Computed properties of NbTaC (R3m)

NbTaC was derived from TiTaC (R3m; itself made from Ti2C by substitution) by replacing Ti by Nb.

How was it computed?
We optimised the atoms and lattice with plane-wave PBEsol in VASP, keeping the symmetry. For comparison we relaxed it with the machine-learned potential SevenNet-0.

Computing times, on virtual CPUs of a shared server
Method | k-points | One run
PBEsol (VASP) | 15×15×15 | 3.1 min on 2 CPUs
MS2 (VASP) | 15×15×15 | 3.7 min on 4 CPUs
SevenNet-0 | n/a | under 1 s on 1 CPU
One run is the wall time to compute the 3-atom cell from scratch, at fixed geometry with those k-points, plus any analysis of its bands, orbitals and charges, which differs between methods.

A machine-learned potential finds that this structure, once disturbed, distorts and gains at least 83 meV per atom. The density of states is a broadened average over interpolated bands, and can be 20% or more from the value at the Fermi level itself. The formation energy's elemental references include diamond-cubic C. The Fermi velocity is from interpolated bands, which at times puts it 10 to 20% too low.

Where are the atoms?
The crystal is trigonal (R3m). Its primitive cell in POSCAR format:
NbTaC
1.0
3.1094 0 0
-1.5547 -2.6928 0
0 1.7952 -4.9445
C Nb Ta
1 1 1
Direct
0.5 0 0.5
0.7516 0.5033 0.2549
0.2484 0.4967 0.7451

What is known of its stability?
At 0 K, SevenNet-0 finds no imaginary vibration in a supercell of 24 atoms.

What does the calculation predict?
Property | PBEsol | SevenNet-0
Formation energy (eV/atom) | −0.499 | −0.573
Volume per atom (Å³) | 13.80 | 14.22
Bulk modulus (GPa) | n/a | 235
Density of states at E_F (states/eV per atom) | 0.65 | n/a
Mean Fermi velocity (10⁵ m/s) | 3.8 | n/a

It has no band gap in PBEsol, and the states at the Fermi level are mainly Nb d and Ta d.